Computed properties of Ba2MgPd (R3m)

The starting structure is a calculated one from the Alexandria database (agm003625758).

Method
Our DFT code relaxed the cell in r2SCAN, with our DFT code's soft PAW datasets, plane waves to 500 eV, Gaussian smearing of 0.1 eV. A copy was also relaxed with PBEsol (our DFT code).

Computing times, on virtual CPUs of a shared AMD EPYC server
Method | k-points | One run
r2SCAN (our DFT code) | 8×8×8 | 72 s on 1 CPU
PBEsol (our DFT code) | 8×8×8 | 36 s on 1 CPU
SCAN (VASP) | 8×8×8 | not given
HSE06 (our DFT code) | 7×7×7 | 46 s on 6 CPUs
M06-SX (VASP) | 8×8×8 | not given
One run is the wall time to compute the 4-atom cell from scratch, at fixed geometry with those k-points, plus any analysis of its bands, orbitals and charges, which differs between methods. M06-SX (VASP) takes its exact exchange from every second k-point along each axis.

The plasma energy is the unscreened one, from the bands' slopes on the Fermi surface, which was sampled on a fine grid of its own, and not on the k-mesh. It is not the plasmon's energy, which is shifted by transitions between bands. Among metals that have been measured, Drude fits to optical data mostly come within 10% of such values for simple and noble metals. They are up to about 40% lower for transition metals and their compounds, and lower still for strongly correlated ones. The mean over directions is a root mean square. The resistivity is only the part that phonons cause in a perfect, ordered crystal, by the Boltzmann equation with harmonic phonons and no thermal expansion. In tests, half of 74 compounds measured 1.1 to 2 times r2SCAN's value, or 1.2 to 2.1 times PBEsol's, in part from their defects. A quarter measured more, carbides often several times as much, and a few about a third less than was computed. The mean over directions is the inverse of the mean conductivity, and is near a polycrystal's value.

Structure
The crystal is trigonal (R3m). Its primitive cell in extended XYZ format, in Å:
4
Lattice="2.3423 4.057 0 -2.3423 4.057 0 0 -2.7047 8.6816" pbc="T T T"
Mg 0 2.705 6.382
Pd 0 0 6.362
Ba 0 5.409 8.648
Ba 0 5.409 4.112

Stability
At 0 K, r2SCAN finds no imaginary vibration in a supercell of 108 atoms.

Properties
Property | Method and value
Formation energy (eV/atom) | r2SCAN gives −0.343, PBEsol gives −0.319
Volume per atom (Å³) | r2SCAN gives 41.25, PBEsol gives 38.63
Resistivity from phonons at 300 K (mean over directions), in μΩ cm | r2SCAN gives 50.6, PBEsol gives 50.8
Drude plasma energy (mean over directions), in eV | r2SCAN gives 2.31, PBEsol gives 2.45

It has no band gap in r2SCAN. It has none in HSE06 or M06-SX either. Local-orbital PBEsol in the program CP2K has no result, as it failed a test of convergence.